Crystal record: Co5Pt3Ni2 (P4/mmm)

Co5Pt3Ni2 was derived from Fe5Pt3Ni2 (P4/mmm; itself made from FePt by substitution) by replacing Fe by Co.

We optimised the atoms and lattice with plane-wave PBEsol in VASP, keeping the symmetry. We then ran rSCAN (VASP) on the result. For comparison we relaxed it with the machine-learned potential PET-OMat-S.

Computing times, on virtual CPUs of a shared server
Method | k-points | One run
PBEsol (VASP) | 12×12×2 | 4 min on 8 CPUs
rSCAN (VASP) | 12×12×2 | 12 min on 16 CPUs
PET-OMat-S | n/a | under 1 s on 1 CPU
One run is the wall time to compute the 10-atom cell from scratch, at fixed geometry with those k-points, plus any analysis of its bands, orbitals and charges, which differs between methods.

The density of states is a broadened average over interpolated bands, and can be 20% or more from the value at the Fermi level itself. The spins were started parallel, and another order may lie lower.

The crystal is tetragonal (P4/mmm). Its primitive cell in POSCAR format:
Co5Pt3Ni2
1.0
0 0 2.6094
-2.6094 0 0
0 -17.5961 0
Co Ni Pt
5 2 3
Direct
0 0 0
0 0 0.1827
0 0 0.3941
0 0 0.6059
0 0 0.8173
0.5 0.5 0.0909
0.5 0.5 0.9091
0.5 0.5 0.2882
0.5 0.5 0.5
0.5 0.5 0.7118

Property | PBEsol | PET-OMat-S | rSCAN
Formation energy (eV/atom) | 0.001 | −0.019 | n/a
Spin moment per atom (μB) | 1.11 | n/a | 1.23
Volume per atom (Å³) | 11.98 | 12.42 | n/a
Bulk modulus (GPa) | n/a | 122 | n/a
Density of states at E_F (states/eV per atom) | 1.31 | n/a | 0.98

It has no band gap in PBEsol, and the states at the Fermi level are mainly Co d. The force field EAM disagrees on the bulk modulus, giving 196 GPa.

At 0 K, PET-OMat-S finds no imaginary vibration at the zone centre.